Relaxed structures: AgTaS3

The amount of Ca in AgTaS3 was varied, by putting it in place of one Ag atom in cells of 40 and 20 atoms. In each cell the atoms and the lattice relaxed.

Ca substituting for Ag in AgTaS3 (Pnma), 12.5% Ca, spin-polarized, relaxed in PBEsol (VASP):
40
Lattice="0 -6.9482 0 9.9536 0 -0.1975 -0.2392 3.4741 12.8154" pbc="T T T"
S 9.224 -6.064 1.043
S 9.224 -2.622 1.043
S 2.708 -6.096 1.116
S 2.708 -2.589 1.116
Ta 1.093 -4.343 1.571
Ta 1.065 -0.869 1.636
S 5.677 -4.343 2.5
S 5.73 -0.869 2.466
Ag 7.484 -6.051 2.754
Ag 7.484 -2.634 2.754
Ag 2.405 -2.606 3.59
Ag 2.405 0.869 3.59
S 0.621 -4.343 3.805
S 0.618 -0.869 3.872
Ta 6.082 -4.343 4.741
Ta 6.062 -0.869 4.707
S 4.305 -2.598 5.084
S 4.305 0.861 5.084
S 7.693 -2.598 5.26
S 7.693 0.861 5.26
S 2.303 -4.343 7.001
S 2.216 -0.869 7.107
S 5.633 -4.343 7.426
S 5.631 -0.869 7.47
Ta 3.84 -2.58 7.703
Ta 3.84 0.843 7.703
S 9.177 -2.585 9.003
S 9.177 0.847 9.003
Ag 7.358 -4.343 9.154
Ag 7.318 -0.869 9.204
Ca 1.416 -4.343 9.507
Ag 2.172 -0.869 9.717
S 3.771 -2.778 9.957
S 3.771 1.041 9.957
Ta 8.63 -2.604 11.269
Ta 8.63 0.867 11.269
S 6.955 -0.869 11.649
S 6.947 2.606 11.611
S 0.508 -0.869 11.733
S 0.415 2.606 11.919

Ca substituting for Ag in AgTaS3 (Pnma), 25% Ca, spin-polarized, relaxed in PBEsol (VASP):
20
Lattice="0 -3.4708 0 -9.9089 0 0.3021 0.3699 0 -13.163" pbc="T T T"
S -0.416 -2.603 -11.875
S -6.862 -2.603 -11.607
Ta -8.516 -0.868 -11.162
S -3.886 -0.868 -10.318
Ag -2.092 -2.603 -10.079
Ag -7.22 -2.603 -9.153
S -9.014 -0.868 -8.935
Ta -3.521 -0.868 -8.084
S -5.286 -2.603 -7.71
S -1.885 -2.603 -7.567
S -7.33 -0.868 -5.709
S -3.924 -0.868 -5.28
Ta -5.711 -2.603 -5.13
S -0.401 -2.603 -3.604
Ag -2.296 -0.868 -3.479
Ca -8.113 -0.868 -3.101
S -5.997 -2.603 -2.868
Ta -1.019 -2.603 -1.299
S -2.728 -0.868 -1.057
S -9.171 -0.868 -0.593
